Computed properties of Cs2Rb2K3NaS4 (Fmm2)

This crystal was built from CsRbNa2S2 (P4mm) by replacing 75% of the Na by K in an ordered pattern.

We optimised the atoms and lattice with plane-wave r2SCAN in our DFT code, keeping the symmetry. We then ran the hybrid HSE06 (VASP) on the result. For comparison we relaxed it with PBEsol (our DFT code).

Computing times, on virtual CPUs of a shared AMD EPYC server
Method | k-points | One run
r2SCAN (our DFT code) | 4×4×4 | 92 s on 1 CPU
PBEsol (our DFT code) | 4×4×4 | 52 s on 1 CPU
TASK (VASP) | 4×4×4 | not given
HSE06 (VASP) | 2×2×2 | not given
One run is the wall time to compute the 12-atom cell from scratch, at fixed geometry with those k-points, plus any analysis of its bands, orbitals and charges, which differs between methods.

The formation energy's elemental references include the S8 molecule.

The crystal is orthorhombic (Fmm2). Its primitive cell in POSCAR format:
Cs2Rb2K3NaS4
1.0
-5.031 5.0372 0
-5.031 -5.0372 0
5.031 0 7.9892
K Na S Rb Cs
3 1 4 2 2
Direct
0.0732 0.0732 0.6465
0.5732 0.5732 0.6465
0.5703 0.0703 0.6407
0.0742 0.5742 0.6484
0.1964 0.2313 0.4277
0.7313 0.6964 0.4277
0.4227 0.9227 0.8671
0.9444 0.4444 0.8671
0.1249 0.6249 0.2828
0.6579 0.1579 0.2828
0.0083 0.9956 0.0039
0.4956 0.5083 0.0039

Property | Method and value
Band gap (eV) | r2SCAN gives 2.74, HSE06 gives 3.21, PBEsol gives 2.22
Formation energy (eV/atom) | r2SCAN gives −1.244, PBEsol gives −1.056
Volume per atom (Å³) | r2SCAN gives 33.74, PBEsol gives 32.62
Mean static permittivity | r2SCAN gives 9.5, PBEsol gives 10.6
Bulk modulus (GPa) | PBEsol gives 17

In r2SCAN the gap is direct in this ordered cell; the valence edge is mainly S p; the conduction edge is mainly Rb s, Cs s and S s. TASK in the program VASP disagrees on the band gap, giving 4.96 eV.

At 0 K, r2SCAN finds no imaginary vibration at the zone centre. Its r2SCAN energy of mixing from CsRbNa2S2 and CsRbK2S2 in the P4mm structure is +12 meV/atom.